Tetragonal MgAu5Zn2 from first principles

This crystal was built from MgAu5Ag2 (I4/mmm) by replacing Ag by Zn. Relaxed with PBEsol (GPAW) in place of PBEsol (VASP), this cell has proportions that differ by 3%, so its geometry is uncertain.

We optimised the atoms and lattice with plane-wave PBEsol in VASP, keeping the symmetry. For comparison we relaxed it with the machine-learned potential PET-MAD-S 1.6 and vdW-DF3-opt2 (Quantum ESPRESSO).

Computing times, on virtual CPUs of a shared AMD EPYC server
Method | k-points | One run
PBEsol (VASP) | 9×9×9 | not given
vdW-DF3-opt2 (Quantum ESPRESSO) | 9×9×9 | 3 min on 8 CPUs
HSE06 (VASP) | 8×8×8 | not given
PET-MAD-S 1.6 | n/a | under 1 s on 1 CPU
One run is the wall time to compute the 8-atom cell from scratch, at fixed geometry with those k-points, plus any analysis of its bands, orbitals and charges, which differs between methods. HSE06 (VASP) takes its exact exchange from every second k-point along each axis.

vdW-DF3-opt2 is a nonlocal van der Waals functional of the third generation, whose exchange and kernel were fitted together to molecular dimers. The density of states is a broadened average over interpolated bands, and can be 20% or more from the value at the Fermi level itself.

The crystal is tetragonal (I4/mmm). Its primitive cell in extended XYZ format, in Å:
8
Lattice="0 -4.1859 0 0 0 -4.1859 7.3539 -2.0929 2.0929" pbc="T T T"
Mg 0 0 0
Zn 3.649 -2.093 -2.093
Zn 3.705 -4.186 0
Au 0 -2.093 -2.093
Au 5.384 -4.186 -2.093
Au 1.97 -2.093 0
Au 5.384 -2.093 0
Au 1.97 -4.186 -2.093

At 0 K, PBEsol finds no imaginary vibration at the zone centre.

Property | PBEsol | PET-MAD-S 1.6 | vdW-DF3-opt2
Formation energy (eV/atom) | −0.324 | −0.313 | −0.309
Volume per atom (Å³) | 16.11 | 16.62 | 16.49
Bulk modulus (GPa) | 140 | 108 | n/a
Density of states at E_F (states/eV per atom) | 0.23 | n/a | 0.23
Shear modulus (GPa) | 32 | 21 | n/a
Debye temperature from elasticity (K) | 198 | 161 | n/a
Highest phonon at Γ (cm⁻¹) | 233 | 215 | n/a

It has no band gap in PBEsol, and the states at the Fermi level are mainly Au d and Au p. It has none in HSE06 either.